Ba2YAlO5 (Imma)

Ba2YAlO5 was derived from Ba2InGaO5 (Ima2) by replacing Ga by Al, then replacing In by Y.

Our DFT code relaxed the cell in r2SCAN, with our DFT code's soft PAW datasets, plane waves to 500 eV, Gaussian smearing of 0.02 eV. That geometry also served for the hybrid HSE06 (VASP). A copy was also relaxed with PBEsol (our DFT code) and the machine-learned potential MACE-MPA-0.

Computing times, on virtual CPUs of a shared AMD EPYC server
Method | k-points | One run
r2SCAN (our DFT code) | 4×4×4 | 72 s on 1 CPU
PBEsol (our DFT code) | 4×4×4 | 46 s on 1 CPU
SCAN+rVV10 (VASP) | 4×4×4 | not given
LAK (VASP) | 4×4×4 | not given
SCAN0 (VASP) | 2×2×2 | not given
HSE06 (VASP) | 2×2×2 | not given
MACE-MPA-0 | n/a | under 1 s on 1 CPU
One run is the wall time to compute the 18-atom cell from scratch, at fixed geometry with those k-points, plus any analysis of its bands, orbitals and charges, which differs between methods.

Orthorhombic, Imma (No. 74), with a = 5.998 Å, b = 15.351 Å, c = 6.309 Å
O 4c (1/4, 1/4, 1/4), 8g (1/4, 0.0130, 1/4), 8h (0, 0.1522, 0.561)
Al 4e (0, 1/4, 0.418)
Y 4b (0, 0, 1/2)
Ba 8h (0, 0.6209, 0.015)

Y has 6 O at 2.19 to 2.37 Å; Al has 4 O at 1.75 to 1.84 Å.

Property | Method and value
Band gap (eV) | r2SCAN gives 3.51, HSE06 gives 4.55, PBEsol gives 2.99
Formation energy (eV/atom) | r2SCAN gives −3.332, PBEsol gives −3.120, MACE-MPA-0 gives −3.165
Volume per atom (Å³) | r2SCAN gives 16.14, PBEsol gives 15.82, MACE-MPA-0 gives 16.73
Mean static permittivity | PBEsol gives 24.4
Harmonic-mean electron mass (m_e) | r2SCAN gives 0.606, PBEsol gives 0.551
Long-wavelength refractive index | PBEsol gives 1.99
Highest TO phonon at Γ (cm⁻¹) | r2SCAN gives 788, PBEsol gives 773, MACE-MPA-0 gives 741

In r2SCAN the gap is direct; the valence edge is mainly O p; the conduction edge is mainly Ba d and Ba s.

At 0 K, r2SCAN finds it unstable, with imaginary vibration at the zone centre (down to 68i cm⁻¹).